Relaxed structures: WS2

In WS2, one W atom in 8 was replaced by Zr, Sn or Pb. All runs used one cell of 24 atoms, in which the atoms and the lattice relaxed.

Zr substituting for W in WS2 (P63/mmc), 1 in 8, spin-polarized, relaxed in r2SCAN+D3(BJ) (our DFT code):
{"group": "P-6m2", "cell": {"a": 6.441, "c": 12.261}, "sites": [["S", "2g", 0, 0, 0.3743], ["S", "2i", "2/3", "1/3", 0.1241], ["S", "6n", 0.0001, 0.5, 0.3743], ["S", "6n", 0.1731, 0.3461, 0.1288], ["W", "1f", "2/3", "1/3", 0.5], ["W", "3j", 0.0046, 0.5023, 0], ["W", "3k", 0.1667, 0.3333, 0.5], ["Zr", "1a", 0, 0, 0]]}

Zr substituting for W in WS2 (P63/mmc), 1 in 8, spin-polarized, relaxed in rVV10 (our DFT code):
{"group": "P-6m2", "cell": {"a": 6.53, "c": 12.35}, "sites": [["S", "2g", 0, 0, 0.3732], ["S", "2i", "2/3", "1/3", 0.1252], ["S", "6n", 0.0001, 0.5, 0.3732], ["S", "6n", 0.1727, 0.3455, 0.1298], ["W", "1f", "2/3", "1/3", 0.5], ["W", "3j", 0.0044, 0.5022, 0], ["W", "3k", 0.1667, 0.3333, 0.5], ["Zr", "1a", 0, 0, 0]]}

Zr substituting for W in WS2 (P63/mmc), 1 in 8, spin-polarized, relaxed in r2SCAN+rVV10 (our DFT code):
{"group": "P-6m2", "cell": {"a": 6.447, "c": 12.331}, "sites": [["S", "2g", 0, 0, 0.3748], ["S", "2i", "2/3", "1/3", 0.1235], ["S", "6n", 0.0001, 0.5, 0.3748], ["S", "6n", 0.173, 0.3461, 0.1283], ["W", "1f", "2/3", "1/3", 0.5], ["W", "3j", 0.0048, 0.5024, 0], ["W", "3k", 0.1667, 0.3334, 0.5], ["Zr", "1a", 0, 0, 0]]}

Zr substituting for W in WS2 (P63/mmc), 1 in 8, spin-polarized, relaxed in LDA (SIESTA):
{"group": "P-6m2", "cell": {"a": 6.355, "c": 11.798}, "sites": [["S", "2g", 0, 0, 0.3687], ["S", "2i", "2/3", "1/3", 0.1296], ["S", "6n", 0.0002, 0.5001, 0.3686], ["S", "6n", 0.1725, 0.3449, 0.1346], ["W", "1f", "2/3", "1/3", 0.5], ["W", "3j", 0.0044, 0.5022, 0], ["W", "3k", 0.1667, 0.3334, 0.5], ["Zr", "1a", 0, 0, 0]]}

Sn substituting for W in WS2 (P63/mmc), 1 in 8, relaxed in r2SCAN+D3(BJ) (our DFT code):
{"group": "P-6m2", "cell": {"a": 6.479, "c": 12.273}, "sites": [["S", "2g", 0, 0, 0.3748], ["S", "2i", "2/3", "1/3", 0.1249], ["S", "6n", 0, 0.5, 0.3749], ["S", "6n", 0.1745, 0.3491, 0.1278], ["Sn", "1a", 0, 0, 0], ["W", "1f", "2/3", "1/3", 0.5], ["W", "3j", 0.0003, 0.5002, 0], ["W", "3k", 0.1666, 0.3333, 0.5]]}

Sn substituting for W in WS2 (P63/mmc), 1 in 8, relaxed in rVV10 (our DFT code):
{"group": "P-6m2", "cell": {"a": 6.581, "c": 12.335}, "sites": [["S", "2g", 0, 0, 0.3736], ["S", "2i", "2/3", "1/3", 0.126], ["S", "6n", 0, 0.5, 0.3737], ["S", "6n", 0.1756, 0.3511, 0.1294], ["Sn", "1a", 0, 0, 0], ["W", "1f", "2/3", "1/3", 0.5], ["W", "3j", 0.0009, 0.5005, 0], ["W", "3k", 0.1666, 0.3333, 0.5]]}

Sn substituting for W in WS2 (P63/mmc), 1 in 8, relaxed in r2SCAN+rVV10 (our DFT code):
{"group": "P-6m2", "cell": {"a": 6.484, "c": 12.342}, "sites": [["S", "2g", 0, 0, 0.3754], ["S", "2i", "2/3", "1/3", 0.1245], ["S", "6n", 0, 0.5, 0.3754], ["S", "6n", 0.1745, 0.349, 0.1272], ["Sn", "1a", 0, 0, 0], ["W", "1f", "2/3", "1/3", 0.5], ["W", "3j", 0, 0.5, 0], ["W", "3k", 0.1666, 0.3333, 0.5]]}

Sn substituting for W in WS2 (P63/mmc), 1 in 8, relaxed in LDA (SIESTA):
{"group": "P-6m2", "cell": {"a": 6.408, "c": 11.774}, "sites": [["S", "2g", 0, 0, 0.3689], ["S", "2i", "2/3", "1/3", 0.1303], ["S", "6n", 0.0001, 0.5001, 0.369], ["S", "6n", 0.1762, 0.3524, 0.135], ["Sn", "1a", 0, 0, 0], ["W", "1f", "2/3", "1/3", 0.5], ["W", "3j", 0.0013, 0.5006, 0], ["W", "3k", 0.1666, 0.3332, 0.5]]}

Pb substituting for W in WS2 (P63/mmc), 1 in 8, spin-polarized, relaxed in r2SCAN+D3(BJ) (our DFT code):
{"group": "P-6m2", "cell": {"a": 6.525, "c": 12.269}, "sites": [["Pb", "1a", 0, 0, 0], ["S", "2g", 0, 0, 0.3753], ["S", "2i", "2/3", "1/3", 0.1219], ["S", "6n", 0.181, 0.3619, 0.131], ["S", "6n", 0.5001, 0.0001, 0.3754], ["W", "1f", "2/3", "1/3", 0.5], ["W", "3j", 0.0078, 0.5039, 0], ["W", "3k", 0.1667, 0.3334, 0.5]]}

Pb substituting for W in WS2 (P63/mmc), 1 in 8, spin-polarized, relaxed in rVV10 (our DFT code):
{"group": "P-6m2", "cell": {"a": 6.642, "c": 12.301}, "sites": [["Pb", "1a", 0, 0, 0], ["S", "2g", 0, 0, 0.3739], ["S", "2i", "2/3", "1/3", 0.1228], ["S", "6n", 0.1822, 0.3644, 0.1328], ["S", "6n", 0.5001, 0.0002, 0.3742], ["W", "1f", "2/3", "1/3", 0.5], ["W", "3j", 0.0103, 0.5051, 0], ["W", "3k", 0.1667, 0.3334, 0.5]]}

Pb substituting for W in WS2 (P63/mmc), 1 in 8, spin-polarized, relaxed in r2SCAN+rVV10 (our DFT code):
{"group": "P-6m2", "cell": {"a": 6.531, "c": 12.336}, "sites": [["Pb", "1a", 0, 0, 0], ["S", "2g", 0, 0, 0.3758], ["S", "2i", "2/3", "1/3", 0.1215], ["S", "6n", 0.181, 0.3619, 0.1305], ["S", "6n", 0.5, 0.0001, 0.3759], ["W", "1f", "2/3", "1/3", 0.5], ["W", "3j", 0.0077, 0.5039, 0], ["W", "3k", 0.1667, 0.3334, 0.5]]}

Pb substituting for W in WS2 (P63/mmc), 1 in 8, spin-polarized, relaxed in LDA (SIESTA) (doubtful):
{"group": "P-6m2", "cell": {"a": 6.451, "c": 11.743}, "sites": [["Pb", "1a", 0, 0, 0], ["S", "2g", 0, 0, 0.3691], ["S", "2i", "2/3", "1/3", 0.1278], ["S", "6n", 0.1831, 0.3663, 0.1387], ["S", "6n", 0.5, 0.0001, 0.3694], ["W", "1f", "2/3", "1/3", 0.5], ["W", "3j", 0.0068, 0.5034, 0], ["W", "3k", 0.1667, 0.3334, 0.5]]}
